Relaxed structures: NbIr

In NbIr, one Nb atom in 16 was replaced by Cr, In or Bi. All runs used one cell of 32 atoms, in which the atoms and the lattice relaxed.

Cr substituting for Nb in NbIr (P4/mmm), 1 in 16, relaxed in r2SCAN:
{"group": "I4/mmm", "cell": {"a": 8.059, "c": 15.451}, "sites": [["Cr", "2a", 0, 0, 0], ["Ir", "16n", 0, 0.2455, 0.1256], ["Ir", "16n", 0, 0.25, 0.3795], ["Nb", "2b", 0, 0, 0.5], ["Nb", "4c", 0, 0.5, 0], ["Nb", "4d", 0, 0.5, 0.25], ["Nb", "4e", 0, 0, 0.2548], ["Nb", "8f", 0.25, 0.25, 0.25], ["Nb", "8h", 0.2327, 0.2327, 0]]}

Cr substituting for Nb in NbIr (P4/mmm), 1 in 16, relaxed in PBEsol:
{"group": "I4/mmm", "cell": {"a": 7.999, "c": 15.402}, "sites": [["Cr", "2a", 0, 0, 0], ["Ir", "16n", 0, 0.2455, 0.1251], ["Ir", "16n", 0, 0.2502, 0.3784], ["Nb", "2b", 0, 0, 0.5], ["Nb", "4c", 0, 0.5, 0], ["Nb", "4d", 0, 0.5, 0.25], ["Nb", "4e", 0, 0, 0.2544], ["Nb", "8f", 0.25, 0.25, 0.25], ["Nb", "8h", 0.2351, 0.2351, 0]]}

Cr substituting for Nb in NbIr (P4/mmm), 1 in 16, relaxed in r2SCAN+rVV10:
{"group": "I4/mmm", "cell": {"a": 8.035, "c": 15.418}, "sites": [["Cr", "2a", 0, 0, 0], ["Ir", "16n", 0, 0.2455, 0.1255], ["Ir", "16n", 0, 0.25, 0.3793], ["Nb", "2b", 0, 0, 0.5], ["Nb", "4c", 0, 0.5, 0], ["Nb", "4d", 0, 0.5, 0.25], ["Nb", "4e", 0, 0, 0.2547], ["Nb", "8f", 0.25, 0.25, 0.25], ["Nb", "8h", 0.2332, 0.2332, 0]]}

Cr substituting for Nb in NbIr (P4/mmm), 1 in 16, relaxed in HSE06:
{"group": "I4/mmm", "cell": {"a": 8.035, "c": 15.359}, "sites": [["Cr", "2a", 0, 0, 0], ["Ir", "16n", 0, 0.2462, 0.1265], ["Ir", "16n", 0, 0.2493, 0.3817], ["Nb", "2b", 0, 0, 0.5], ["Nb", "4c", 0, 0.5, 0], ["Nb", "4d", 0, 0.5, 0.25], ["Nb", "4e", 0, 0, 0.2553], ["Nb", "8f", 0.25, 0.25, 0.25], ["Nb", "8h", 0.2287, 0.2287, 0]]}

In substituting for Nb in NbIr (P4/mmm), 1 in 16, relaxed in r2SCAN:
{"group": "I4/mmm", "cell": {"a": 8.116, "c": 15.446}, "sites": [["In", "2a", 0, 0, 0], ["Ir", "16n", 0, 0.2491, 0.3747], ["Ir", "16n", 0, 0.2525, 0.1256], ["Nb", "2b", 0, 0, 0.5], ["Nb", "4c", 0, 0.5, 0], ["Nb", "4d", 0, 0.5, 0.25], ["Nb", "4e", 0, 0, 0.2494], ["Nb", "8f", 0.25, 0.25, 0.25], ["Nb", "8h", 0.2446, 0.2446, 0.5]]}

In substituting for Nb in NbIr (P4/mmm), 1 in 16, relaxed in PBEsol:
{"group": "I4/mmm", "cell": {"a": 8.056, "c": 15.403}, "sites": [["In", "2a", 0, 0, 0], ["Ir", "16n", 0, 0.2491, 0.3748], ["Ir", "16n", 0, 0.2526, 0.1258], ["Nb", "2b", 0, 0, 0.5], ["Nb", "4c", 0, 0.5, 0], ["Nb", "4d", 0, 0.5, 0.25], ["Nb", "4e", 0, 0, 0.2496], ["Nb", "8f", 0.25, 0.25, 0.25], ["Nb", "8h", 0.2447, 0.2447, 0.5]]}

In substituting for Nb in NbIr (P4/mmm), 1 in 16, relaxed in r2SCAN+rVV10:
{"group": "I4/mmm", "cell": {"a": 8.091, "c": 15.412}, "sites": [["In", "2a", 0, 0, 0], ["Ir", "16n", 0, 0.2491, 0.3747], ["Ir", "16n", 0, 0.2524, 0.1255], ["Nb", "2b", 0, 0, 0.5], ["Nb", "4c", 0, 0.5, 0], ["Nb", "4d", 0, 0.5, 0.25], ["Nb", "4e", 0, 0, 0.2494], ["Nb", "8f", 0.25, 0.25, 0.25], ["Nb", "8h", 0.2448, 0.2448, 0.5]]}

In substituting for Nb in NbIr (P4/mmm), 1 in 16, relaxed in HSE06:
{"group": "I4/mmm", "cell": {"a": 8.08, "c": 15.379}, "sites": [["In", "2a", 0, 0, 0], ["Ir", "16n", 0, 0.2489, 0.3747], ["Ir", "16n", 0, 0.2526, 0.1253], ["Nb", "2b", 0, 0, 0.5], ["Nb", "4c", 0, 0.5, 0], ["Nb", "4d", 0, 0.5, 0.25], ["Nb", "4e", 0, 0, 0.2493], ["Nb", "8f", 0.25, 0.25, 0.25], ["Nb", "8h", 0.2444, 0.2444, 0.5]]}

Bi substituting for Nb in NbIr (P4/mmm), 1 in 16, relaxed in r2SCAN:
{"group": "I4/mmm", "cell": {"a": 8.118, "c": 15.555}, "sites": [["Bi", "2a", 0, 0, 0], ["Ir", "16n", 0, 0.2498, 0.3752], ["Ir", "16n", 0, 0.2549, 0.1284], ["Nb", "2b", 0, 0, 0.5], ["Nb", "4c", 0, 0.5, 0], ["Nb", "4d", 0, 0.5, 0.25], ["Nb", "4e", 0, 0, 0.2515], ["Nb", "8f", 0.25, 0.25, 0.25], ["Nb", "8h", 0.2427, 0.2427, 0.5]]}

Bi substituting for Nb in NbIr (P4/mmm), 1 in 16, relaxed in PBEsol:
{"group": "I4/mmm", "cell": {"a": 8.059, "c": 15.506}, "sites": [["Bi", "2a", 0, 0, 0], ["Ir", "16n", 0, 0.2498, 0.3754], ["Ir", "16n", 0, 0.255, 0.1285], ["Nb", "2b", 0, 0, 0.5], ["Nb", "4c", 0, 0.5, 0], ["Nb", "4d", 0, 0.5, 0.25], ["Nb", "4e", 0, 0, 0.2513], ["Nb", "8f", 0.25, 0.25, 0.25], ["Nb", "8h", 0.243, 0.243, 0.5]]}

Bi substituting for Nb in NbIr (P4/mmm), 1 in 16, relaxed in r2SCAN+rVV10:
{"group": "I4/mmm", "cell": {"a": 8.092, "c": 15.519}, "sites": [["Bi", "2a", 0, 0, 0], ["Ir", "16n", 0, 0.2498, 0.3752], ["Ir", "16n", 0, 0.2547, 0.1282], ["Nb", "2b", 0, 0, 0.5], ["Nb", "4c", 0, 0.5, 0], ["Nb", "4d", 0, 0.5, 0.25], ["Nb", "4e", 0, 0, 0.2515], ["Nb", "8f", 0.25, 0.25, 0.25], ["Nb", "8h", 0.2429, 0.2429, 0.5]]}

Bi substituting for Nb in NbIr (P4/mmm), 1 in 16, relaxed in HSE06:
{"group": "I4/mmm", "cell": {"a": 8.078, "c": 15.486}, "sites": [["Bi", "2a", 0, 0, 0], ["Ir", "16n", 0, 0.2498, 0.3749], ["Ir", "16n", 0, 0.2544, 0.1278], ["Nb", "2b", 0, 0, 0.5], ["Nb", "4c", 0, 0.5, 0], ["Nb", "4d", 0, 0.5, 0.25], ["Nb", "4e", 0, 0, 0.2514], ["Nb", "8f", 0.25, 0.25, 0.25], ["Nb", "8h", 0.2418, 0.2418, 0.5]]}
